Relaxed structures from a DFT study of Cl on Te's site in GeTe (R3m)

They can include metastable forms and reference structures, such as a clean host or a free molecule. Learned potentials proposed many of the starting structures, and made any amorphous part.

A periodic cell (ClGe25Te24, charge +1), relaxed in r2SCAN+rVV10:
50
Lattice="0 0 -10.8076 10.4285 6.0209 -3.6025 0 -12.0418 -3.6025" pbc="T T T"
Te 8.311 -7.224 -16.522
Te 10.423 -3.587 -16.53
Ge 6.356 -8.367 -14.519
Ge 8.338 -4.832 -14.479
Ge 10.408 -1.246 -14.442
Cl 10.264 -6.01 -13.254
Te 6.287 -5.998 -12.952
Te 4.132 -2.376 -12.964
Te 4.155 -9.624 -12.908
Te 2.094 -5.999 -12.93
Te 8.35 -2.398 -12.943
Te 6.237 1.208 -12.917
Te 10.424 1.237 -12.913
Ge 2.295 -10.708 -11.074
Ge 10.408 3.509 -10.952
Ge 4.144 -0.002 -10.854
Ge 8.297 -0.014 -10.853
Ge 4.143 -7.196 -10.835
Ge 8.305 -7.235 -10.821
Ge 2.061 -3.624 -10.833
Ge 6.248 -3.627 -10.807
Ge 10.371 -3.595 -10.808
Te 2.11 -8.424 -9.37
Te 8.374 2.439 -9.368
Te 6.282 -8.399 -9.335
Te 4.173 -4.793 -9.311
Te 8.319 -4.791 -9.287
Te 2.086 -1.183 -9.332
Te 6.257 -1.187 -9.331
Te 10.419 -1.222 -9.349
Ge 4.12 -9.655 -7.198
Ge 2.073 -6.037 -7.249
Ge 6.204 -6.039 -7.236
Ge 4.142 -2.405 -7.232
Ge 8.294 -2.408 -7.234
Ge 6.258 1.175 -7.235
Ge 10.411 1.224 -7.201
Te 4.18 0.043 -5.768
Te 2.073 -10.829 -5.687
Te 4.152 -7.218 -5.705
Te 2.083 -3.598 -5.745
Te 6.254 -3.602 -5.718
Te 8.349 0.02 -5.712
Te 10.424 3.615 -5.68
Ge 4.145 -4.843 -3.65
Ge 6.232 -1.202 -3.656
Ge 0.007 -12.031 -3.626
Ge 2.06 -8.435 -3.637
Ge 2.05 -1.235 -3.607
Ge 8.29 2.394 -3.64

A periodic cell (ClGe25Te24, charge -1), relaxed in r2SCAN+rVV10:
50
Lattice="0 0 -10.8076 10.4285 6.0209 -3.6025 0 -12.0418 -3.6025" pbc="T T T"
Ge 6.268 -8.42 -14.568
Ge 8.274 -4.786 -14.575
Te 2.12 -5.995 -12.956
Te 4.174 -2.365 -12.988
Te 8.388 -2.409 -12.966
Te 0.047 -9.631 -12.918
Te 6.277 -6.024 -12.947
Te 6.266 1.23 -12.924
Te 8.301 4.792 -12.876
Ge 10.419 3.559 -10.96
Ge 0.024 -7.274 -10.879
Ge 4.203 -7.205 -10.903
Ge 8.348 -7.221 -10.932
Ge 2.092 -3.607 -10.853
Ge 8.323 0.023 -10.871
Ge 4.175 0.052 -10.914
Ge 6.301 -3.638 -10.849
Te 2.125 -8.427 -9.351
Cl 10.219 5.884 -9.389
Te 0.027 -4.765 -9.333
Te 4.213 -4.799 -9.337
Te 8.377 -4.816 -9.324
Te 2.113 -1.17 -9.313
Te 6.295 -1.184 -9.349
Te 8.343 2.431 -9.339
Te 4.085 2.358 -9.217
Ge 2.145 1.235 -7.407
Ge 0.035 -9.609 -7.288
Ge 4.2 -9.615 -7.31
Ge 6.296 -6.061 -7.31
Ge 2.115 -6.036 -7.297
Ge 4.133 -2.356 -7.281
Ge 6.291 1.22 -7.301
Ge 8.35 -2.41 -7.249
Ge 10.424 1.26 -7.248
Te 0.041 -7.244 -5.782
Te 2.108 -3.574 -5.76
Te 2.119 -10.816 -5.665
Te 4.197 -7.225 -5.722
Te 6.313 -3.616 -5.728
Te 4.192 0.029 -5.74
Te 8.377 0.029 -5.737
Te 6.288 3.629 -5.709
Ge 2.133 -8.451 -3.707
Ge 4.176 -4.843 -3.668
Ge 2.122 -1.185 -3.687
Ge 6.257 -1.168 -3.691
Ge 8.331 2.46 -3.711
Te 0.013 -2.38 -2.118
Ge 0.024 0.012 -0.096

A periodic cell (ClGe25Te24, atomic moments summing to 0.5 μB), relaxed in r2SCAN+rVV10:
50
Lattice="0 0 -10.8076 10.4285 6.0209 -3.6025 0 -12.0418 -3.6025" pbc="T T T"
Te 8.293 -7.235 -16.49
Ge 6.296 -8.402 -14.547
Ge 8.321 -4.841 -14.478
Ge 10.416 -1.26 -14.452
Cl 10.171 -6.062 -13.135
Te 4.138 -2.366 -12.971
Te 0.009 -9.612 -12.921
Te 2.093 -5.995 -12.932
Te 6.265 -6.019 -12.946
Te 8.357 -2.405 -12.941
Te 6.253 1.223 -12.917
Te 4.116 -9.652 -12.847
Ge 2.223 -10.75 -11.032
Ge 10.393 3.507 -10.955
Ge 4.15 -7.205 -10.85
Ge 4.154 0.026 -10.872
Ge 8.308 -7.232 -10.847
Ge 2.067 -3.611 -10.832
Ge 6.266 -3.64 -10.814
Ge 10.407 -3.585 -10.84
Ge 8.298 0.001 -10.848
Te 8.343 2.436 -9.353
Te 2.098 -8.425 -9.342
Te 6.272 -8.407 -9.32
Te 0 -4.775 -9.313
Te 4.178 -4.793 -9.314
Te 8.338 -4.802 -9.293
Te 2.091 -1.172 -9.326
Te 6.259 -1.189 -9.334
Ge 2.086 -6.037 -7.254
Ge 6.249 -6.038 -7.268
Ge 6.258 1.185 -7.251
Ge 4.139 -9.645 -7.226
Ge 10.423 -6.022 -7.246
Ge 4.14 -2.388 -7.235
Ge 8.312 -2.41 -7.23
Ge 10.408 1.24 -7.212
Te 0.004 -7.246 -5.751
Te 2.079 -10.822 -5.671
Te 4.17 -7.213 -5.708
Te 2.077 -3.584 -5.744
Te 6.265 -3.603 -5.72
Te 4.175 0.038 -5.737
Te 8.35 0.025 -5.714
Te 10.427 3.631 -5.691
Ge 2.091 -8.441 -3.653
Ge 4.15 -4.845 -3.651
Ge 6.241 -1.186 -3.661
Ge 8.318 2.433 -3.671
Ge 2.083 -1.207 -3.643

A periodic cell (ClGe25Te24, charge +1), relaxed in r2SCAN+rVV10:
50
Lattice="0 0 -10.8076 10.4285 6.0209 -3.6025 0 -12.0418 -3.6025" pbc="T T T"
Ge 8.245 -4.768 -14.58
Ge 6.29 -8.408 -14.479
Ge 10.414 -1.268 -14.467
Te 6.293 -5.99 -12.976
Te 4.17 -2.388 -12.963
Te 8.35 -2.396 -12.965
Te 0.018 -9.612 -12.946
Te 2.099 -6.008 -12.947
Te 6.268 1.213 -12.926
Te 8.346 4.816 -12.94
Ge 10.415 3.512 -10.969
Ge 4.14 -7.214 -10.864
Ge 4.161 -0.008 -10.865
Ge 8.303 -0.007 -10.86
Ge 8.315 -7.236 -10.834
Ge 2.074 -3.641 -10.843
Ge 6.268 -3.64 -10.813
Ge 10.396 -3.579 -10.814
Te 2.12 -8.435 -9.37
Te 6.3 -8.402 -9.36
Te 8.382 2.431 -9.366
Te 0.013 -4.797 -9.325
Te 4.197 -4.812 -9.329
Te 8.355 -4.81 -9.299
Te 2.111 -1.2 -9.341
Te 6.278 -1.196 -9.336
Te 4.179 2.413 -9.32
Ge 2.171 1.252 -7.389
Ge 2.086 -6.042 -7.261
Ge 6.232 -6.049 -7.261
Ge 4.108 -2.394 -7.27
Ge 6.256 1.17 -7.258
Ge 8.316 -2.411 -7.24
Ge 10.407 1.231 -7.213
Cl 0.081 0.037 -6.049
Te 0.021 -7.234 -5.753
Te 2.099 -3.604 -5.76
Te 4.189 0.026 -5.772
Te 4.181 -7.221 -5.724
Te 6.284 -3.611 -5.721
Te 8.367 0.018 -5.726
Ge 2.07 -8.437 -3.667
Ge 4.139 -4.848 -3.663
Ge 6.235 -1.192 -3.66
Ge 8.307 2.398 -3.662
Ge 2.096 -1.244 -3.613
Ge 4.13 2.384 -3.612
Ge 10.406 6.008 -3.633
Te 0.011 -2.399 -2.098
Te 2.102 1.211 -2.108

A periodic cell (ClGe25Te24, charge +1), relaxed in r2SCAN+rVV10:
50
Lattice="0 0 -10.8076 10.4285 6.0209 -3.6025 0 -12.0418 -3.6025" pbc="T T T"
Ge 8.184 -4.752 -14.586
Ge 10.395 -1.275 -14.465
Ge 6.25 -8.428 -14.449
Te 6.291 -5.986 -12.957
Te 0.029 -9.607 -12.919
Te 4.18 -9.622 -12.901
Te 2.106 -5.99 -12.928
Te 4.175 -2.374 -12.944
Te 8.358 -2.397 -12.949
Te 6.274 1.221 -12.91
Te 8.361 4.829 -12.928
Ge 10.398 3.441 -11
Ge 2.099 -10.819 -10.911
Ge 4.124 -7.213 -10.851
Ge 8.334 -7.22 -10.845
Ge 2.066 -3.626 -10.835
Ge 6.257 -3.644 -10.807
Ge 10.399 -3.583 -10.819
Ge 4.152 0.002 -10.849
Ge 8.295 -0.015 -10.846
Cl 0.165 -11.918 -9.589
Te 6.318 -8.388 -9.355
Te 8.388 2.434 -9.361
Te 2.115 -8.421 -9.347
Te 0.022 -4.777 -9.307
Te 4.203 -4.798 -9.308
Te 8.366 -4.793 -9.288
Te 2.116 -1.189 -9.315
Te 6.288 -1.191 -9.319
Ge 6.225 -6.049 -7.262
Ge 4.09 -2.385 -7.255
Ge 6.236 1.171 -7.258
Ge 4.136 -9.648 -7.209
Ge 2.081 -6.04 -7.245
Ge 10.398 -6.035 -7.229
Ge 8.313 -2.407 -7.23
Ge 10.392 1.229 -7.206
Te 2.115 -10.815 -5.7
Te 0.028 -7.228 -5.735
Te 4.19 -7.208 -5.709
Te 2.1 -3.593 -5.746
Te 6.295 -3.604 -5.703
Te 4.192 0.032 -5.744
Te 8.364 0.032 -5.709
Ge 8.294 2.407 -3.657
Ge 2.067 -8.434 -3.649
Ge 4.127 -4.838 -3.65
Ge 2.089 -1.232 -3.614
Ge 6.225 -1.189 -3.645
Te 0.027 -2.392 -2.08

A periodic cell (ClGe25Te24, atomic moments summing to 0.5 μB), relaxed in r2SCAN+rVV10:
50
Lattice="0 0 -10.8076 10.4285 6.0209 -3.6025 0 -12.0418 -3.6025" pbc="T T T"
Te 8.314 -7.239 -16.502
Ge 6.275 -8.417 -14.546
Ge 8.265 -4.805 -14.531
Ge 10.423 -1.251 -14.464
Te 6.282 -6.015 -12.966
Te 4.162 -2.373 -12.979
Te 8.368 -2.407 -12.955
Te 0.04 -9.618 -12.937
Te 2.104 -5.999 -12.946
Te 6.273 1.222 -12.929
Ge 4.153 -7.214 -10.862
Ge 10.42 -3.603 -10.864
Ge 4.163 0.018 -10.883
Ge 8.307 -0.006 -10.864
Ge 10.396 3.55 -10.926
Ge 2.073 -3.627 -10.845
Ge 6.279 -3.644 -10.829
Cl 10.254 5.913 -9.467
Te 2.116 -8.43 -9.361
Te 8.359 2.43 -9.365
Te 0.02 -4.778 -9.32
Te 4.202 -4.803 -9.327
Te 8.368 -4.81 -9.311
Te 2.121 -1.18 -9.333
Te 6.284 -1.195 -9.34
Te 4.126 2.383 -9.255
Ge 2.207 1.273 -7.433
Ge 6.261 -6.051 -7.29
Ge 2.09 -6.042 -7.275
Ge 4.126 -2.386 -7.261
Ge 6.26 1.182 -7.261
Ge 8.336 4.812 -7.284
Ge 8.324 -2.416 -7.241
Ge 10.409 1.24 -7.232
Te 0.025 -7.253 -5.771
Te 2.1 -3.588 -5.753
Te 4.188 0.026 -5.756
Te 2.107 -10.824 -5.695
Te 4.194 -7.218 -5.726
Te 6.299 -3.617 -5.717
Te 8.369 0.024 -5.728
Te 6.297 3.635 -5.736
Ge 2.097 -8.444 -3.679
Ge 4.147 -4.845 -3.662
Ge 2.09 -1.215 -3.657
Ge 6.24 -1.191 -3.675
Ge 8.321 2.425 -3.686
Ge 4.154 2.397 -3.64
Ge 10.413 6.009 -3.641
Te 0.017 -2.393 -2.107

A periodic cell (ClGe25Te24, atomic moments summing to 0.5 μB), relaxed in r2SCAN+rVV10:
50
Lattice="0 0 -10.8076 10.4285 6.0209 -3.6025 0 -12.0418 -3.6025" pbc="T T T"
Te 8.323 -7.234 -16.508
Ge 6.288 -8.388 -14.565
Ge 8.21 -4.746 -14.596
Te 0.044 -9.617 -12.954
Te 2.107 -5.996 -12.963
Te 6.289 -6.001 -12.989
Te 4.171 -2.374 -12.979
Te 8.368 -2.397 -12.975
Te 4.135 -9.652 -12.868
Te 6.277 1.227 -12.936
Ge 2.215 -10.744 -11.047
Ge 0.003 -7.229 -10.86
Ge 4.158 -7.199 -10.871
Ge 8.337 -7.22 -10.889
Ge 2.082 -3.616 -10.854
Ge 10.426 -3.597 -10.874
Ge 4.166 0.031 -10.882
Ge 8.316 0.021 -10.88
Ge 10.399 3.635 -10.865
Ge 6.283 -3.618 -10.843
Te 2.126 -8.421 -9.371
Te 8.352 2.44 -9.365
Cl 10.327 5.812 -9.438
Te 6.297 -8.401 -9.342
Te 0.025 -4.78 -9.339
Te 4.211 -4.798 -9.341
Te 8.373 -4.802 -9.324
Te 2.123 -1.182 -9.34
Te 6.293 -1.183 -9.349
Ge 4.158 -9.63 -7.255
Ge 2.092 -6.018 -7.291
Ge 6.272 -6.042 -7.292
Ge 10.421 -6.002 -7.265
Ge 4.106 -2.357 -7.285
Ge 8.337 -2.399 -7.25
Ge 6.262 1.201 -7.264
Ge 10.407 1.253 -7.242
Te 0.033 -7.249 -5.787
Te 2.108 -3.581 -5.76
Te 4.183 0.032 -5.766
Te 4.197 -7.214 -5.74
Te 6.306 -3.611 -5.725
Te 8.373 0.027 -5.738
Ge 2.102 -8.428 -3.69
Ge 4.149 -4.828 -3.67
Ge 2.095 -1.209 -3.665
Ge 6.244 -1.17 -3.676
Ge 8.326 2.438 -3.689
Te 0.014 -2.392 -2.116
Te 2.105 1.216 -2.103

A periodic cell (ClGe25Te24, charge -1), relaxed in r2SCAN+rVV10:
50
Lattice="0 0 -10.8076 10.4285 6.0209 -3.6025 0 -12.0418 -3.6025" pbc="T T T"
Ge 8.223 -4.764 -14.597
Te 2.117 -5.99 -12.957
Te 6.287 -6.022 -12.971
Te 4.185 -2.369 -12.982
Te 8.386 -2.409 -12.968
Te 0.062 -9.628 -12.929
Te 6.272 1.234 -12.93
Te 8.299 4.789 -12.89
Ge 10.416 3.505 -10.976
Ge 0.003 -7.301 -10.9
Ge 4.17 -7.222 -10.898
Ge 6.278 -3.654 -10.871
Ge 2.075 -3.624 -10.862
Ge 4.159 0.045 -10.926
Ge 8.311 0.004 -10.872
Ge 6.178 3.568 -10.92
Te 2.121 -8.431 -9.37
Te 8.354 2.435 -9.368
Te 0.028 -4.764 -9.334
Te 4.211 -4.803 -9.345
Te 8.382 -4.816 -9.339
Te 2.125 -1.158 -9.327
Te 6.302 -1.192 -9.347
Te 4.056 2.337 -9.206
Cl 10.285 5.896 -9.207
Ge 2.041 1.176 -7.382
Ge 8.386 4.838 -7.365
Ge 0.007 -9.625 -7.29
Ge 2.093 -6.057 -7.306
Ge 6.268 -6.088 -7.328
Ge 10.374 -6.051 -7.258
Ge 4.098 -2.362 -7.306
Ge 8.33 -2.419 -7.258
Ge 6.264 1.197 -7.293
Ge 10.399 1.248 -7.267
Te 0.042 -7.236 -5.778
Te 2.11 -3.579 -5.763
Te 4.189 0.028 -5.765
Te 4.206 -7.226 -5.729
Te 6.316 -3.618 -5.729
Te 8.377 0.024 -5.744
Te 6.296 3.632 -5.72
Ge 2.119 -8.469 -3.723
Ge 4.158 -4.847 -3.666
Ge 2.09 -1.208 -3.693
Ge 6.229 -1.181 -3.698
Ge 4.198 2.423 -3.708
Ge 8.292 2.445 -3.726
Te 0.016 -2.378 -2.132
Te 2.141 1.233 -2.094

A periodic cell (ClGe25Te24, charge -1), relaxed in r2SCAN+rVV10:
50
Lattice="0 0 -10.8076 10.4285 6.0209 -3.6025 0 -12.0418 -3.6025" pbc="T T T"
Ge 8.121 -4.743 -14.669
Ge 6.14 -8.466 -14.448
Te 6.232 -5.981 -12.96
Te 8.399 -2.456 -12.995
Te 8.358 4.821 -13.042
Te 0.067 -9.662 -12.869
Te 4.172 -9.622 -12.894
Te 2.086 -5.965 -12.937
Te 4.196 -2.357 -12.944
Te 6.323 1.227 -12.922
Ge 10.279 3.472 -10.96
Ge -0.001 -7.267 -10.888
Ge 4.264 -7.068 -10.945
Ge 8.299 -7.242 -10.777
Ge 6.305 -3.629 -10.834
Ge 2.054 -3.513 -10.847
Ge 4.19 -0.015 -10.803
Ge 8.359 -0.025 -10.821
Ge 1.756 -10.799 -10.048
Cl 9.901 5.584 -9.709
Te 0.007 -4.816 -9.389
Te 4.22 -4.733 -9.368
Te 6.26 -8.405 -9.332
Te 2.219 -8.185 -9.32
Te 8.402 -4.822 -9.338
Te 6.305 -1.196 -9.31
Te 2.106 -1.146 -9.268
Te 8.303 2.373 -9.342
Ge 0.499 -9.881 -7.782
Ge 6.352 -5.957 -7.418
Ge 10.374 1.117 -7.386
Ge 4.036 -2.276 -7.25
Ge 6.241 1.179 -7.268
Ge 4.239 -9.573 -7.167
Ge 2.063 -5.966 -7.154
Ge 8.41 -2.506 -7.194
Te 8.377 -0.018 -5.776
Te 2.181 -10.763 -5.716
Te 0.053 -7.184 -5.715
Te 4.203 -7.154 -5.696
Te 6.252 -3.589 -5.745
Te 2.053 -3.477 -5.713
Te 4.209 0.085 -5.68
Ge 2.092 -8.397 -3.652
Ge 6.258 -1.187 -3.666
Ge 8.361 2.392 -3.72
Ge 10.405 6.002 -3.694
Ge 4.113 -4.814 -3.639
Ge 2.107 -1.14 -3.602
Te 0.03 -2.367 -2.114

A periodic cell (ClGe25Te24, charge +1), relaxed in r2SCAN+rVV10:
50
Lattice="0 0 -10.8076 10.4285 6.0209 -3.6025 0 -12.0418 -3.6025" pbc="T T T"
Te 8.34 -7.22 -16.538
Ge 8.239 -4.757 -14.581
Ge 6.29 -8.398 -14.477
Ge 10.412 -1.239 -14.452
Te 6.296 -5.983 -12.971
Te 4.174 -2.383 -12.956
Te 8.354 -2.392 -12.956
Te 0.018 -9.609 -12.945
Te 4.174 -9.622 -12.91
Te 2.1 -6.002 -12.942
Te 6.267 1.219 -12.919
Ge 2.172 -10.778 -10.998
Ge 4.131 -7.203 -10.852
Ge 4.157 0.011 -10.858
Ge 8.299 0.008 -10.854
Ge 10.417 3.561 -10.949
Ge 8.308 -7.231 -10.824
Ge 2.066 -3.636 -10.847
Ge 6.262 -3.629 -10.808
Ge 10.383 -3.567 -10.791
Te 2.117 -8.427 -9.362
Te 6.294 -8.396 -9.353
Te 8.382 2.441 -9.356
Te 0.014 -4.785 -9.328
Te 4.195 -4.801 -9.321
Te 8.347 -4.799 -9.289
Te 2.108 -1.195 -9.341
Te 6.278 -1.185 -9.332
Ge 2.081 -6.027 -7.26
Ge 6.224 -6.038 -7.259
Ge 4.104 -2.38 -7.26
Ge 6.253 1.181 -7.25
Ge 4.126 -9.65 -7.205
Ge 10.405 -6.017 -7.228
Ge 8.31 -2.402 -7.241
Ge 10.403 1.24 -7.21
Cl 0.071 0.001 -6.07
Te 2.098 -3.594 -5.753
Te 4.187 0.037 -5.762
Te 2.099 -10.824 -5.698
Te 0.018 -7.225 -5.749
Te 4.175 -7.212 -5.717
Te 6.282 -3.602 -5.718
Te 8.368 0.021 -5.724
Ge 2.07 -8.432 -3.661
Ge 4.14 -4.837 -3.654
Ge 6.236 -1.185 -3.653
Ge 8.304 2.409 -3.658
Ge 2.099 -1.245 -3.598
Te 0.009 -2.396 -2.089

A periodic cell (ClGe50Te49, charge +1), relaxed in r2SCAN+rVV10:
100
Lattice="10.4285 -6.0209 -7.205 0 12.0418 -7.205 10.4285 6.0209 7.205" pbc="T T T"
Ge 10.428 3.421 -11.017
Ge 12.725 7.28 -11.027
Ge 8.335 7.173 -10.916
Cl 10.279 6.183 -9.68
Te 10.43 -1.143 -9.376
Te 8.362 2.471 -9.42
Te 12.491 2.486 -9.431
Te 6.269 6.082 -9.392
Te 14.624 6.106 -9.427
Te 4.178 9.693 -9.377
Te 8.36 9.671 -9.382
Te 12.531 9.68 -9.403
Te 16.698 9.702 -9.38
Ge 10.44 1.168 -7.26
Ge 8.35 4.791 -7.265
Ge 12.5 4.811 -7.287
Ge 4.186 11.969 -7.274
Ge 8.343 11.968 -7.286
Ge 12.543 11.978 -7.27
Ge 16.686 11.981 -7.267
Ge 6.283 8.378 -7.244
Ge 10.434 8.434 -7.188
Ge 14.597 8.383 -7.237
Te 10.414 -3.544 -5.804
Te 8.355 0.068 -5.778
Te 12.515 0.068 -5.788
Te 6.3 3.695 -5.781
Te 10.432 3.688 -5.778
Te 14.552 3.706 -5.821
Te 4.181 7.293 -5.768
Te 16.68 7.291 -5.767
Te 2.086 10.911 -5.783
Te 6.268 10.899 -5.783
Te 10.43 10.872 -5.807
Te 14.599 10.9 -5.773
Te 18.764 10.91 -5.785
Te 8.333 7.298 -5.736
Te 12.527 7.305 -5.728
Ge 10.446 -1.272 -3.66
Ge 8.352 2.341 -3.654
Ge 12.521 2.348 -3.664
Ge 2.103 5.954 -3.654
Ge 14.597 5.969 -3.654
Ge 4.179 9.583 -3.678
Ge 16.69 9.575 -3.658
Ge 6.322 13.2 -3.653
Ge 6.288 -1.261 -3.638
Ge 14.622 -1.229 -3.638
Ge 4.18 2.352 -3.637
Ge 16.697 2.373 -3.641
Ge 10.443 5.945 -3.632
Ge 6.269 5.974 -3.639
Ge 18.772 5.954 -3.649
Ge 8.345 9.578 -3.63
Ge 12.536 9.582 -3.624
Ge 10.457 13.22 -3.586
Ge 14.61 13.184 -3.642
Te 2.091 1.263 -2.172
Te 6.256 1.258 -2.169
Te 10.435 1.25 -2.185
Te 14.607 1.274 -2.173
Te 18.768 1.268 -2.174
Te 4.169 4.872 -2.163
Te 12.516 4.865 -2.163
Te 16.678 4.876 -2.167
Te 6.248 8.501 -2.17
Te 10.431 8.483 -2.15
Te 14.606 8.49 -2.161
Te 10.434 15.72 -2.174
Te 8.33 4.866 -2.149
Te 8.354 12.112 -2.139
Te 12.526 12.112 -2.137
Ge 10.464 3.546 -0.054
Ge 2.083 3.567 -0.063
Ge 18.777 3.57 -0.072
Ge 4.172 7.17 -0.071
Ge 8.361 7.157 -0.051
Ge 10.448 10.709 -0.063
Ge 6.283 10.795 -0.059
Ge 6.338 3.582 -0.039
Ge 14.616 3.559 -0.023
Ge 12.536 7.146 -0.041
Ge 16.71 7.175 -0.044
Ge 14.614 10.787 -0.045
Ge 8.334 14.399 -0.035
Ge 12.544 14.404 -0.032
Te 12.524 2.446 1.433
Te 8.364 2.452 1.422
Te 16.716 2.455 1.446
Te 6.25 6.085 1.42
Te 10.433 6.073 1.431
Te 14.62 6.081 1.435
Te 8.339 9.682 1.425
Te 12.529 9.677 1.433
Te 4.131 2.457 1.461
Te 10.428 13.314 1.455
Ge 8.354 4.767 3.551
Ge 12.537 4.763 3.556
Ge 10.439 8.376 3.559
Ge 10.43 5.983 7.156

A periodic cell (ClGe50Te49, charge -1), relaxed in r2SCAN+rVV10:
100
Lattice="10.4285 -6.0209 -7.205 0 12.0418 -7.205 10.4285 6.0209 7.205" pbc="T T T"
Ge 8.094 7.231 -11.061
Ge 10.317 3.45 -10.97
Ge 12.265 7.223 -10.119
Cl 9.904 5.583 -9.68
Te 8.289 2.404 -9.424
Te 12.468 2.511 -9.415
Te 6.2 6.099 -9.42
Te 4.168 9.721 -9.364
Te 8.353 9.674 -9.374
Te 16.723 9.734 -9.399
Te 12.573 9.94 -9.389
Te 10.435 -1.12 -9.349
Te 14.663 6.121 -9.292
Ge 11.012 8.04 -7.955
Ge 12.578 4.846 -7.265
Ge 14.692 8.369 -7.268
Ge 8.434 -2.46 -7.217
Ge 10.427 1.199 -7.241
Ge 8.271 4.799 -7.201
Ge 6.318 8.344 -7.21
Ge 2.11 8.467 -7.223
Ge 4.161 11.983 -7.228
Ge 8.388 11.993 -7.208
Te 8.339 0.087 -5.763
Te 12.498 0.09 -5.777
Te 10.43 3.727 -5.789
Te 14.594 3.681 -5.773
Te 8.397 7.27 -5.815
Te 12.587 7.326 -5.837
Te 16.725 7.275 -5.777
Te 6.275 10.902 -5.764
Te 14.6 10.943 -5.77
Te 18.751 10.893 -5.827
Te 10.467 -3.563 -5.722
Te 6.209 3.669 -5.736
Te 4.166 7.307 -5.747
Te 2.078 10.917 -5.726
Te 10.443 10.907 -5.749
Ge 6.347 6.023 -3.755
Ge 10.412 13.083 -3.782
Ge 10.383 -1.22 -3.689
Ge 14.746 -1.176 -3.718
Ge 8.343 2.385 -3.658
Ge 12.515 2.366 -3.666
Ge 16.723 2.384 -3.651
Ge 10.413 5.978 -3.681
Ge 14.628 5.962 -3.671
Ge 8.322 9.522 -3.68
Ge 12.514 9.618 -3.654
Ge 16.655 9.569 -3.682
Ge 6.268 13.19 -3.672
Ge 14.54 13.206 -3.656
Ge 6.287 -1.247 -3.629
Ge 4.192 2.396 -3.603
Ge 2.115 5.996 -3.631
Ge 18.774 5.96 -3.638
Ge 4.15 9.604 -3.645
Te 10.419 1.291 -2.185
Te 14.633 1.297 -2.198
Te 4.204 4.91 -2.185
Te 8.363 4.893 -2.204
Te 12.54 4.883 -2.18
Te 16.675 4.874 -2.162
Te 6.24 8.491 -2.18
Te 10.426 8.478 -2.2
Te 14.594 8.499 -2.173
Te 8.345 12.069 -2.221
Te 12.49 12.112 -2.177
Te 10.442 15.734 -2.151
Te 2.09 1.304 -2.12
Te 6.257 1.294 -2.146
Te 18.789 1.302 -2.138
Ge 16.666 -0.04 -0.081
Ge 6.193 3.547 -0.063
Ge 14.528 3.634 -0.054
Ge 4.156 7.176 -0.072
Ge 8.346 7.198 -0.055
Ge 12.509 7.187 -0.059
Ge 6.261 10.782 -0.063
Ge 10.432 10.754 -0.061
Ge 8.375 14.353 -0.097
Ge 10.455 17.98 -0.072
Ge 12.485 0.033 0.027
Ge 2.09 3.556 -0.027
Ge 10.394 3.603 -0.046
Ge 16.675 7.175 -0.041
Ge 14.56 10.798 -0.032
Te 8.321 2.511 1.437
Te 16.717 2.499 1.447
Te 6.226 6.102 1.41
Te 10.416 6.11 1.421
Te 14.593 6.102 1.433
Te 8.348 9.669 1.416
Te 12.505 9.687 1.429
Te 10.425 13.258 1.387
Te 4.169 2.463 1.457
Te 12.487 2.563 1.459
Ge 8.415 4.796 3.573
Ge 12.516 4.797 3.604
Ge 10.446 8.415 3.599
